Relaxed structures: Ga2AlAs3

The amount of S in Ga2AlAs3 was varied, by putting it in place of one As atom (site 5 of 6) in cells of 48, 24 and 12 atoms. In each cell the atoms and the lattice relaxed.

Ga2AlAs3 (Cm), relaxed in PBEsol (GPAW):
{"group": "Cm", "cell": {"a": 20.884, "b": 4.027, "c": 6.962, "beta": 109.41}, "sites": [["Al", "2a", 0.0001, 0.5, 0.4992], ["Al", "2a", 0.3335, 0.5, 0.4992], ["As", "2a", 0.0416, 0.5, 0.8739], ["As", "2a", 0.0416, 0, 0.3758], ["As", "2a", 0.2084, 0, 0.875], ["As", "2a", 0.2087, 0.5, 0.3755], ["As", "2a", 0.375, 0.5, 0.874], ["As", "2a", 0.3751, 0, 0.3757], ["Ga", "2a", 0.0003, 0, 0.0005], ["Ga", "2a", 0.1667, 0, 0.4996], ["Ga", "2a", 0.1667, 0.5, 0.0002], ["Ga", "2a", 0.3335, 0, 0.9999]]}

S substituting for As (site 5 of 6) in Ga2AlAs3 (Cm), 4.17% S, relaxed in PBEsol (GPAW):
48
Lattice="10.4312 1.9976 -0.0181 2.3256 -8.065 -6.5723 2.3118 8.0705 -6.5928" pbc="T T T"
Ga 15.046 1.993 -13.164
Al 11.151 2 -12.094
Ga 7.332 2.014 -10.943
As 11.575 -0.007 -10.727
As 11.58 4.009 -10.741
Al 13.908 -0.016 -9.891
Al 3.483 2.001 -9.89
As 7.745 -0.013 -9.619
As 7.744 4.045 -9.626
Ga 10.06 -4.034 -8.774
Ga 10.057 -0.005 -8.775
Ga 10.059 4.024 -8.785
As 3.868 -4.04 -8.498
As 3.865 -0.003 -8.518
As 3.857 4.024 -8.532
Ga 6.197 -3.999 -7.685
Ga 6.19 -0.004 -7.697
Ga 6.182 4.011 -7.708
As 10.436 -2.02 -7.405
As 10.43 2.012 -7.41
As 10.426 6.041 -7.419
Ga 2.327 -4.015 -6.568
Ga 2.326 0.007 -6.584
Ga 2.322 4.03 -6.594
S 6.583 -6.058 -6.303
As 6.585 -2.01 -6.291
As 6.574 2.008 -6.32
As 6.567 6.03 -6.311
Al 8.907 -2.019 -5.48
Al 8.889 2.002 -5.491
Al 8.889 6.027 -5.5
As 2.719 -6.045 -5.219
As 2.7 -2.001 -5.199
As 2.696 2.022 -5.212
As 2.686 6.043 -5.216
Ga 5.014 -2.004 -4.38
Ga 5.016 2.014 -4.406
Ga 5.003 6.033 -4.395
As 9.29 -0.003 -4.117
As 9.278 4.018 -4.131
Al 1.179 -2.012 -3.27
Al 1.164 2.015 -3.294
As 5.413 0.019 -3.014
As 5.413 4.016 -3.023
Ga 7.736 -0.015 -2.197
As 1.54 0.018 -1.903
Ga 3.871 -0.048 -1.103
As 8.074 2.009 -0.828

S substituting for As (site 5 of 6) in Ga2AlAs3 (Cm), 8.33% S, spin-polarized, relaxed in PBEsol (GPAW):
24
Lattice="-2.3096 4.0405 6.5773 2.3149 4.0413 -6.5803 -8.1007 -2.0166 -6.5652" pbc="T T T"
As -6.545 2.041 -8.487
Ga -4.225 1.99 -7.673
As -0.037 4.039 -7.39
Ga -8.088 2.021 -6.562
Ga 2.294 4.046 -6.567
S -3.834 4.047 -6.295
Al -1.603 4.035 -5.497
As -7.727 0.004 -5.194
As -7.696 4.044 -5.209
Ga -5.413 0.005 -4.38
Ga -5.405 4.041 -4.326
As -1.152 2.035 -4.127
As -1.175 6.043 -4.139
Al -9.221 4.057 -3.274
Al 1.148 6.05 -3.305
As -4.994 2.005 -3.003
As -4.985 6.083 -3.009
Ga -2.676 2.022 -2.176
Ga -2.672 6.059 -2.179
As -8.897 2.01 -1.921
Ga -6.566 2.06 -1.103
As -2.309 4.042 -0.813
As -6.146 4.044 0.302
Al -3.83 4.042 1.111

S substituting for As (site 5 of 6) in Ga2AlAs3 (Cm), 16.7% S, relaxed in PBEsol (GPAW):
12
Lattice="-0.002 -4.1298 0.0004 -2.3239 0.0018 6.5123 -7.9605 2.0682 -6.4369" pbc="T T T"
As -7.588 0.003 -5.126
Ga -5.311 0.002 -4.231
Al -9.096 0.004 -3.184
As -4.929 -2.063 -2.943
As -8.744 -2.061 -1.849
Ga -6.418 -2.062 -0.945
As -2.326 0.001 -0.812
Ga -0.001 0 0.003
S -6.09 0.003 0.328
Al -3.868 0.002 1.097
As -3.472 -2.063 2.401
Ga -4.943 -2.062 4.378
